Relaxed structures: MgCd3Se4

In MgCd3Se4, every Se atom was replaced by S or Te. Each began in the structure of MgCd3Se4, and the atoms and the lattice relaxed within its symmetry.

MgCd3Se4 (C2/m), relaxed in r2SCAN (our DFT code):
{"group": "C2/m", "cell": {"a": 13.224, "b": 3.986, "c": 6.909, "beta": 99.99}, "sites": [["Cd", "2a", 0, 0, 0], ["Cd", "4i", 0.2472, 0.5, 0.2493], ["Mg", "2d", 0, 0.5, 0.5], ["Se", "4i", 0.121, 0, 0.3787], ["Se", "4i", 0.1243, 0.5, 0.8683]]}

MgCd3Se4 (C2/m), relaxed in OFR2 (VASP):
{"group": "C2/m", "cell": {"a": 13.113, "b": 3.952, "c": 6.85, "beta": 99.98}, "sites": [["Cd", "2a", 0, 0, 0], ["Cd", "4i", 0.2468, 0.5, 0.2493], ["Mg", "2d", 0, 0.5, 0.5], ["Se", "4i", 0.1206, 0, 0.3794], ["Se", "4i", 0.1242, 0.5, 0.8676]]}

MgCd3Se4 (C2/m), relaxed in LDA (SIESTA):
{"group": "C2/m", "cell": {"a": 12.975, "b": 3.916, "c": 6.782, "beta": 99.96}, "sites": [["Cd", "2a", 0, 0, 0], ["Cd", "4i", 0.2493, 0.5, 0.2513], ["Mg", "2d", 0, 0.5, 0.5], ["Se", "4i", 0.1229, 0, 0.3787], ["Se", "4i", 0.1247, 0.5, 0.8746]]}

MgCd3S4 (C2/m), relaxed in r2SCAN (our DFT code):
{"group": "C2/m", "cell": {"a": 12.663, "b": 3.815, "c": 6.616, "beta": 100.01}, "sites": [["Cd", "2a", 0, 0, 0], ["Cd", "4i", 0.2472, 0.5, 0.2498], ["Mg", "2d", 0, 0.5, 0.5], ["S", "4i", 0.1201, 0, 0.38], ["S", "4i", 0.1241, 0.5, 0.8675]]}

MgCd3S4 (C2/m), relaxed in PBEsol (our DFT code):
{"group": "C2/m", "cell": {"a": 12.546, "b": 3.784, "c": 6.555, "beta": 99.98}, "sites": [["Cd", "2a", 0, 0, 0], ["Cd", "4i", 0.2473, 0.5, 0.2498], ["Mg", "2d", 0, 0.5, 0.5], ["S", "4i", 0.1208, 0, 0.3795], ["S", "4i", 0.1243, 0.5, 0.8688]]}

MgCd3S4 (C2/m), relaxed in OFR2 (VASP):
{"group": "C2/m", "cell": {"a": 12.578, "b": 3.789, "c": 6.571, "beta": 100.0}, "sites": [["Cd", "2a", 0, 0, 0], ["Cd", "4i", 0.2466, 0.5, 0.2497], ["Mg", "2d", 0, 0.5, 0.5], ["S", "4i", 0.1196, 0, 0.3805], ["S", "4i", 0.124, 0.5, 0.8665]]}

MgCd3S4 (C2/m), relaxed in LDA (SIESTA):
{"group": "C2/m", "cell": {"a": 12.428, "b": 3.755, "c": 6.497, "beta": 99.95}, "sites": [["Cd", "2a", 0, 0, 0], ["Cd", "4i", 0.2479, 0.5, 0.2506], ["Mg", "2d", 0, 0.5, 0.5], ["S", "4i", 0.1218, 0, 0.3796], ["S", "4i", 0.1246, 0.5, 0.8715]]}

MgCd3Te4 (C2/m), relaxed in r2SCAN (our DFT code) (doubtful: the cells may differ in a second way, such as a distortion that only some of them made, so their differences needn't come from the stated change):
{"group": "C2/m", "cell": {"a": 14.249, "b": 4.284, "c": 7.471, "beta": 99.99}, "sites": [["Cd", "2a", 0, 0, 0], ["Cd", "4i", 0.2456, 0.5, 0.2406], ["Mg", "2d", 0, 0.5, 0.5], ["Te", "4i", 0.1195, 0, 0.3555], ["Te", "4i", 0.127, 0.5, 0.8497]]}

MgCd3Te4 (C2/m), relaxed in PBEsol (our DFT code):
{"group": "C2/m", "cell": {"a": 14.049, "b": 4.221, "c": 7.333, "beta": 99.99}, "sites": [["Cd", "2a", 0, 0, 0], ["Cd", "4i", 0.2486, 0.5, 0.2499], ["Mg", "2d", 0, 0.5, 0.5], ["Te", "4i", 0.1233, 0, 0.3775], ["Te", "4i", 0.1243, 0.5, 0.8711]]}

MgCd3Te4 (C2/m), relaxed in OFR2 (VASP):
{"group": "C2/m", "cell": {"a": 14.058, "b": 4.227, "c": 7.359, "beta": 99.97}, "sites": [["Cd", "2a", 0, 0, 0], ["Cd", "4i", 0.2482, 0.5, 0.2481], ["Mg", "2d", 0, 0.5, 0.5], ["Te", "4i", 0.1215, 0, 0.3675], ["Te", "4i", 0.125, 0.5, 0.8603]]}

MgCd3Te4 (C2/m), relaxed in HSE06 (our DFT code) (doubtful: the cells may differ in a second way, such as a distortion that only some of them made, so their differences needn't come from the stated change):
{"group": "C2/m", "cell": {"a": 14.266, "b": 4.278, "c": 7.489, "beta": 99.87}, "sites": [["Cd", "2a", 0, 0, 0], ["Cd", "4i", 0.2425, 0.5, 0.2336], ["Mg", "2d", 0, 0.5, 0.5], ["Te", "4i", 0.1169, 0, 0.3491], ["Te", "4i", 0.129, 0.5, 0.8429]]}

MgCd3Te4 (C2/m), relaxed in LDA (SIESTA):
{"group": "C2/m", "cell": {"a": 13.88, "b": 4.173, "c": 7.244, "beta": 99.98}, "sites": [["Cd", "2a", 0, 0, 0], ["Cd", "4i", 0.2499, 0, 0.7497], ["Mg", "2d", 0, 0.5, 0.5], ["Te", "4i", 0.1246, 0, 0.3754], ["Te", "4i", 0.1247, 0.5, 0.8734]]}

MgCd3S4 (C2/m), held on the lattice of MgCd3Se4, relaxed in r2SCAN (our DFT code):
{"group": "C2/m", "cell": {"a": 13.224, "b": 3.986, "c": 6.908, "beta": 99.99}, "sites": [["Cd", "2a", 0, 0, 0], ["Cd", "4i", 0.241, 0.5, 0.2309], ["Mg", "2d", 0, 0.5, 0.5], ["S", "4i", 0.113, 0, 0.3446], ["S", "4i", 0.1317, 0.5, 0.8393]]}

MgCd3S4 (C2/m), held on the lattice of MgCd3Se4, relaxed in PBEsol (our DFT code):
{"group": "C2/m", "cell": {"a": 13.11, "b": 3.95, "c": 6.85, "beta": 99.95}, "sites": [["Cd", "2a", 0, 0, 0], ["Cd", "4i", 0.2394, 0.5, 0.2275], ["Mg", "2d", 0, 0.5, 0.5], ["S", "4i", 0.1124, 0, 0.3411], ["S", "4i", 0.1331, 0.5, 0.8373]]}

MgCd3S4 (C2/m), held on the lattice of MgCd3Se4, relaxed in OFR2 (VASP):
{"group": "C2/m", "cell": {"a": 13.113, "b": 3.952, "c": 6.85, "beta": 99.98}, "sites": [["Cd", "2a", 0, 0, 0], ["Cd", "4i", 0.2428, 0.5, 0.2358], ["Mg", "2d", 0, 0.5, 0.5], ["S", "4i", 0.1146, 0, 0.3494], ["S", "4i", 0.1298, 0.5, 0.8416]]}

MgCd3S4 (C2/m), held on the lattice of MgCd3Se4, relaxed in HSE06 (our DFT code):
{"group": "C2/m", "cell": {"a": 13.22, "b": 3.985, "c": 6.906, "beta": 99.98}, "sites": [["Cd", "2a", 0, 0, 0], ["Cd", "4i", 0.2372, 0.5, 0.2226], ["Mg", "2d", 0, 0.5, 0.5], ["S", "4i", 0.109, 0, 0.3376], ["S", "4i", 0.1356, 0.5, 0.8318]]}

MgCd3S4 (C2/m), held on the lattice of MgCd3Se4, relaxed in LDA (SIESTA):
{"group": "C2/m", "cell": {"a": 12.975, "b": 3.916, "c": 6.783, "beta": 99.97}, "sites": [["Cd", "2a", 0, 0, 0], ["Cd", "4i", 0.2479, 0.5, 0.2445], ["Mg", "2d", 0, 0.5, 0.5], ["S", "4i", 0.1204, 0, 0.3527], ["S", "4i", 0.1276, 0.5, 0.8514]]}
